Relaxed structures: MoO3

In MoO3, one Mo atom in 8 was replaced by Zr, Sn or Te. All runs used one cell of 32 atoms, in which the atoms and the lattice relaxed.

Zr substituting for Mo in MoO3 (P21/m), 1 in 8, spin-polarized, relaxed in r2SCAN+rVV10:
32
Lattice="0 -7.4328 0 2.2454 3.7164 6.8759 -7.7901 3.7164 -0.0004" pbc="T T T"
O 0.002 -6.586 0.782
O 0.002 -2.705 0.782
O -3.875 -2.821 0.89
O -3.875 0.962 0.89
O -1.914 -0.929 1.121
O -5.773 2.787 1.179
Zr 0.273 -4.646 1.31
O -1.908 -4.645 1.351
O -5.61 -0.929 1.354
Mo 0.266 -0.929 1.378
Mo -3.66 -4.645 1.486
Mo -3.645 -0.929 1.507
O 0.066 -0.929 3.043
O -3.867 2.787 3.144
O -3.595 -0.929 3.181
O 0.119 -4.646 3.542
O -5.823 0.874 3.715
O -5.823 4.7 3.715
O -1.609 -2.999 3.829
O -1.609 1.141 3.829
Mo -5.86 0.918 5.401
Mo -5.86 4.657 5.401
O -3.671 0.934 5.539
Mo -1.933 0.948 5.482
O -3.671 4.64 5.539
Mo -1.933 4.626 5.482
O 0.233 -2.749 5.734
O 0.233 0.891 5.734
O -5.543 6.504 5.823
O -1.669 -0.929 5.888
O -5.512 2.787 5.928
O -1.673 2.787 6.028

Zr substituting for Mo in MoO3 (P21/m), 1 in 8, spin-polarized, relaxed in rVV10:
32
Lattice="0 -7.509 0 2.2699 3.7545 7.0616 -7.8642 3.7545 -0.004" pbc="T T T"
O -0.008 -6.663 0.824
O -0.008 -2.723 0.824
O -3.919 -2.836 0.967
O -3.919 0.959 0.967
O -1.923 -0.939 1.173
O -5.821 2.816 1.216
O -1.956 -4.693 1.352
Zr 0.216 -4.693 1.406
O -5.678 -0.939 1.382
Mo 0.251 -0.939 1.436
Mo -3.736 2.816 1.546
Mo -3.686 -0.939 1.554
O 0.075 -0.939 3.121
O -3.664 -0.939 3.247
O -3.878 2.816 3.229
O 0.258 -4.693 3.475
O -5.783 0.969 3.845
O -5.783 4.663 3.845
O -1.724 -2.938 3.903
O -1.724 1.06 3.903
Mo -5.891 0.935 5.543
Mo -5.891 4.697 5.543
Mo -1.934 0.953 5.588
Mo -1.934 4.678 5.588
O 0.232 -2.792 5.838
O -3.697 0.949 5.75
O 0.232 0.915 5.838
O -3.697 4.683 5.75
O -5.584 6.57 5.959
O -1.678 -0.939 6.057
O -5.581 2.816 6.102
O -1.671 2.816 6.15

Sn substituting for Mo in MoO3 (P21/m), 1 in 8, spin-polarized, relaxed in r2SCAN+rVV10:
32
Lattice="0 -7.4033 0 2.2536 3.7017 6.8569 -7.8398 3.7017 0.0075" pbc="T T T"
O 0.025 -6.565 0.827
O 0.025 -2.689 0.827
O -3.952 -2.764 0.953
O -3.952 0.913 0.953
O -1.979 -4.627 1.239
O -5.704 -0.925 1.18
O -1.872 -0.925 1.2
O -5.768 2.776 1.234
Sn 0.073 -4.627 1.364
Mo 0.309 -0.925 1.434
Mo -3.596 -0.925 1.481
Mo -3.737 2.776 1.486
O -3.706 -0.925 3.147
O 0.12 -0.925 3.091
O -3.824 2.776 3.147
O 0.216 -4.627 3.336
O -1.782 -2.84 3.747
O -1.782 0.989 3.747
O -5.712 0.984 3.754
O -5.712 4.568 3.754
Mo -5.89 0.917 5.417
Mo -1.955 0.937 5.41
Mo -5.89 4.635 5.417
Mo -1.955 4.615 5.41
O 0.226 -2.757 5.647
O 0.226 0.906 5.647
O -3.682 0.953 5.62
O -3.682 4.599 5.62
O -5.565 6.478 5.849
O -1.684 -0.925 5.921
O -1.624 2.776 5.945
O -5.596 2.776 6.022

Sn substituting for Mo in MoO3 (P21/m), 1 in 8, spin-polarized, relaxed in rVV10:
32
Lattice="0 -7.5017 0 2.2721 3.7508 7.0625 -7.8567 3.7508 -0.008" pbc="T T T"
O 0.003 -6.668 0.834
O 0.003 -2.709 0.834
O -3.947 -2.815 0.985
O -3.947 0.94 0.985
O -1.915 -0.938 1.219
O -1.972 -4.689 1.275
O -5.691 -0.938 1.27
O -5.796 2.813 1.268
Sn 0.123 -4.689 1.368
Mo 0.261 -0.938 1.481
Mo -3.755 2.813 1.541
Mo -3.672 -0.938 1.556
O -3.702 -0.938 3.247
O 0.089 -0.938 3.162
O -3.826 2.813 3.225
O 0.254 -4.689 3.389
O -1.751 -2.904 3.88
O -5.725 1.021 3.867
O -1.751 1.029 3.88
O -5.725 4.605 3.867
Mo -5.868 0.929 5.554
Mo -1.925 0.952 5.566
Mo -5.868 4.697 5.554
Mo -1.925 4.674 5.566
O 0.24 -2.798 5.822
O 0.24 0.923 5.822
O -3.681 0.956 5.772
O -3.681 4.67 5.772
O -5.566 6.564 5.956
O -1.67 -0.938 6.065
O -1.632 2.813 6.113
O -5.578 2.813 6.175

Te substituting for Mo in MoO3 (P21/m), 1 in 8, relaxed in r2SCAN+rVV10:
32
Lattice="0 -7.4311 0 2.1705 3.7155 6.8455 -7.6892 3.7155 0.0426" pbc="T T T"
O -0.006 -6.534 0.894
O -3.82 -2.824 0.935
O -0.006 -2.755 0.894
O -3.82 0.966 0.935
O -5.648 -0.929 1.101
O -1.789 -4.644 1.173
O -1.918 -0.929 1.24
O -5.707 2.787 1.298
Mo -3.571 -4.644 1.445
Te 0.207 -4.644 1.388
Mo -3.683 -0.929 1.475
Mo 0.241 -0.929 1.484
O -3.81 -0.929 3.138
O 0.094 -0.929 3.14
O -3.655 2.787 3.106
O 0.158 -4.644 3.165
O -1.833 -2.743 3.745
O -1.833 0.885 3.745
O -5.595 1.084 3.814
O -5.595 4.489 3.814
Mo -1.936 0.929 5.407
Mo -1.936 4.644 5.407
Mo -5.771 0.917 5.462
Mo -5.771 4.656 5.462
O 0.187 -2.76 5.633
O 0.187 0.902 5.633
O -3.667 0.933 5.691
O -3.667 4.64 5.691
O -1.673 -0.929 5.935
O -1.64 2.787 5.884
O -5.521 6.502 5.912
O -5.499 2.787 6.167

Te substituting for Mo in MoO3 (P21/m), 1 in 8, relaxed in rVV10:
32
Lattice="0 -7.5108 0 2.2046 3.7554 7.019 -7.7915 3.7554 0.0379" pbc="T T T"
O -0.017 -6.619 0.903
O -0.017 -2.77 0.903
O -3.871 -2.852 0.961
O -3.871 0.974 0.961
O -5.717 -0.939 1.112
O -1.825 -4.694 1.192
O -1.942 -0.939 1.279
O -5.78 2.817 1.335
Te 0.217 -4.694 1.445
Mo -3.624 -4.694 1.483
Mo -3.725 -0.939 1.511
Mo 0.247 -0.939 1.525
O -3.862 -0.939 3.195
O 0.098 -0.939 3.203
O -3.699 2.817 3.167
O 0.156 -4.694 3.251
O -1.854 -2.773 3.86
O -1.854 0.895 3.86
O -5.663 1.095 3.922
O -5.663 4.538 3.922
Mo -1.955 0.938 5.544
Mo -1.955 4.695 5.544
Mo -5.841 0.931 5.594
Mo -5.841 4.702 5.594
O 0.195 -2.796 5.767
O -3.708 0.942 5.831
O 0.195 0.918 5.767
O -3.708 4.691 5.831
O -1.66 2.817 6.03
O -5.587 6.572 6.038
O -1.69 -0.939 6.083
O -5.57 2.817 6.298
